Relaxed structures: InGa2N3

In InGa2N3, one In atom in 4 (site 1 of 2) was replaced by Al, Cd or Pb. All runs used one cell of 24 atoms, in which the atoms and the lattice relaxed.

InGa2N3 (Cm), relaxed in PBEsol:
{"group": "Cm", "cell": {"a": 17.1, "b": 3.283, "c": 5.726, "beta": 109.19}, "sites": [["Ga", "2a", 0.1701, 0.5, 0.3391], ["Ga", "2a", 0.332, 0, 0.6585], ["Ga", "2a", 0.3336, 0.5, 0.1719], ["Ga", "2a", 0.4979, 0, 0.4948], ["In", "2a", 0.1677, 0, 0.8302], ["In", "2a", 0.498, 0.5, 0.0029], ["N", "2a", 0.0352, 0, 0.6834], ["N", "2a", 0.0493, 0.5, 0.238], ["N", "2a", 0.2121, 0, 0.5241], ["N", "2a", 0.2137, 0.5, 0.0689], ["N", "2a", 0.3647, 0.5, 0.8655], ["N", "2a", 0.3759, 0, 0.3727]]}

Al substituting for In (site 1 of 2) in InGa2N3 (Cm), 1 in 4, relaxed in PBEsol:
24
Lattice="0.0006 -6.5091 0.0002 1.8937 -3.2545 -5.3293 6.5866 -1.628 5.3151" pbc="T T T"
In 1.92 -6.51 -5.288
Al 1.903 -3.255 -5.303
Ga 0.989 -8.139 -2.67
Ga 0.989 -4.88 -2.67
Ga 3.718 -3.257 -2.676
Ga 3.765 -6.506 -2.638
N 2.826 -8.131 -2.015
N 2.819 -4.887 -2.021
N 5.502 -9.768 -1.941
N 5.541 -6.507 -1.911
Ga 2.845 -8.116 -0.026
Ga 5.646 -6.489 -0.005
Ga 2.815 -4.902 -0.038
Ga 5.611 -3.277 -0.023
N 4.728 -8.125 0.543
N 4.67 -4.897 0.519
N 7.476 -9.895 0.668
N 1.84 -6.511 0.657
N 7.494 -6.38 0.677
N 2.05 -3.25 0.727
In 4.689 -4.885 2.627
In 4.732 -8.135 2.664
N 6.718 -4.883 3.249
N 6.739 -8.136 3.415

Cd substituting for In (site 1 of 2) in InGa2N3 (Cm), 1 in 4, spin-polarized, relaxed in PBEsol:
24
Lattice="-0.0025 -6.5204 -0.0021 1.9565 -3.2612 -5.3935 6.6968 -1.6258 5.3373" pbc="T T T"
In 1.984 -6.521 -5.358
Cd 2.01 -9.785 -5.341
Ga 1.025 -8.153 -2.7
Ga 3.846 -6.519 -2.695
Ga 1.024 -4.889 -2.7
Ga 3.856 -3.259 -2.709
N 2.889 -8.153 -2.065
N 2.891 -4.885 -2.065
N 5.654 -9.779 -1.963
N 5.646 -6.52 -1.968
Ga 2.909 -8.142 -0.051
Ga 2.917 -4.894 -0.051
Ga 5.695 -6.523 -0.039
Ga 5.709 -3.256 -0.037
N 4.766 -8.156 0.509
N 4.783 -4.882 0.506
N 7.491 -9.749 0.711
N 2.137 -6.515 0.726
N 7.482 -6.547 0.71
N 2.065 -3.259 0.712
In 4.796 -8.148 2.645
In 4.783 -4.889 2.631
N 6.846 -8.147 3.208
N 6.837 -4.886 3.252

Pb substituting for In (site 1 of 2) in InGa2N3 (Cm), 1 in 4, relaxed in PBEsol:
24
Lattice="-0.0037 -6.6021 0.0013 1.9334 -3.2989 -5.4316 6.7104 -1.6479 5.4106" pbc="T T T"
In 1.96 -6.6 -5.396
Ga 1.008 -8.262 -2.715
Ga 3.83 -6.599 -2.695
Ga 1.008 -4.937 -2.713
Ga 3.852 -3.295 -2.669
N 2.871 -8.25 -2.06
N 2.877 -4.945 -2.056
N 5.634 -6.6 -1.965
N 5.652 -9.898 -1.947
Ga 2.916 -8.264 -0.037
Ga 5.671 -6.607 -0.03
Ga 2.934 -4.933 -0.028
Ga 5.698 -3.293 -0.021
Pb 0.037 -0.012 0.025
N 4.766 -8.26 0.516
N 4.793 -4.941 0.533
N 2.069 -3.299 0.738
N 7.492 -9.858 0.761
N 7.47 -6.65 0.763
N 2.171 -6.596 0.781
In 4.758 -8.251 2.649
In 4.787 -4.95 2.673
N 6.834 -8.246 3.219
N 6.846 -4.945 3.313
